Computed properties of In3GaTe4 (I422)

The starting structure is that of InTe (I4/mcm), with 1/4 of the In replaced by Ga in one ordered arrangement.

Method
The geometry is from PBEsol (VASP, 450 eV cutoff) under symmetry constraints. Values from the machine-learned potential PET-OMAD-S follow a separate relaxation.

Computing times, on virtual CPUs of a shared server
Method | k-points | One run
PBEsol (VASP) | 7×7×7 | 5 min on 1 CPU
r2SCAN (VASP) | 7×7×7 | 11 min on 2 CPUs
PET-OMAD-S | n/a | under 1 s on 1 CPU
One run is the wall time to compute the 8-atom cell from scratch, at fixed geometry with those k-points, plus any analysis of its bands, orbitals and charges, which differs between methods.

A machine-learned potential finds that this structure, once disturbed, distorts and gains at least 10 meV per atom.

Structure
data_In3GaTe4
_symmetry_space_group_name_H-M 'I422'
_symmetry_Int_Tables_number 97
_cell_length_a 8.171
_cell_length_b 8.171
_cell_length_c 7.045
_cell_angle_alpha 90
_cell_angle_beta 90
_cell_angle_gamma 90
loop_
_atom_site_label
_atom_site_fract_x
_atom_site_fract_y
_atom_site_fract_z
Ga1 0 0 0.5
In1 0 0 0
In2 0 0.5 0
Te1 0.192 0.308 0.25

Properties
Method | Formation energy (eV/atom) | Volume per atom (Å³)
PBEsol | −0.213 | 29.40
PET-OMAD-S | −0.216 | 29.42

It has no band gap in PBEsol.

Stability
At 0 K, PET-OMAD-S finds it unstable, with imaginary vibration at the zone centre (down to 38i cm⁻¹).